Crystal record: As2OSe2 (P4/nmm)

The starting structure is that of Bi2OS2 (P4/nmm), with Bi replaced by As and S replaced by Se.

Method
Structure relaxed by PBE+D3(BJ) in the program GPAW. Relaxed separately: the machine-learned potential MACE-MPA-0+D3(BJ) and LDA (VASP).

Computing times, on virtual CPUs of a shared server
Method | k-points | One run
PBE+D3(BJ) (GPAW) | 9×9×2 | 3.3 min on 2 CPUs
LDA (VASP) | 9×9×2 | not given
r2SCAN+rVV10 (VASP) | 9×9×2 | not given
MACE-MPA-0+D3(BJ) | n/a | under 1 s on 1 CPU
One run is the wall time to compute the 10-atom cell from scratch, at fixed geometry with those k-points, plus any analysis of its bands, orbitals and charges, which differs between methods.

A machine-learned potential finds that this structure, once disturbed, distorts and gains at least 94 meV per atom.

Properties
Property | PBE+D3(BJ) | MACE-MPA-0+D3(BJ) | LDA
Formation energy (eV/atom) | −0.279 | −0.323 | n/a
Volume per atom (Å³) | 18.49 | 18.61 | 18.01
Highest TO phonon at Γ (cm⁻¹) | n/a | 419 | n/a

It has no band gap in PBE+D3(BJ).

Stability
At 0 K, local-orbital LDA in the program CP2K finds it unstable, with imaginary vibration at the zone centre (down to 162i cm⁻¹).

Structure
{"space_group": "P4/nmm (No. 129, origin choice 1)", "abc_angstrom": [3.689, 3.689, 13.589], "angles": [90, 90, 90], "sites": [["O", "2b", 0, 0, 0.5], ["As", "2c", 0.5, 0, 0.1386], ["As", "2c", 0, 0.5, 0.417], ["Se", "2c", 0, 0.5, 0.1051], ["Se", "2c", 0.5, 0, 0.3145]]}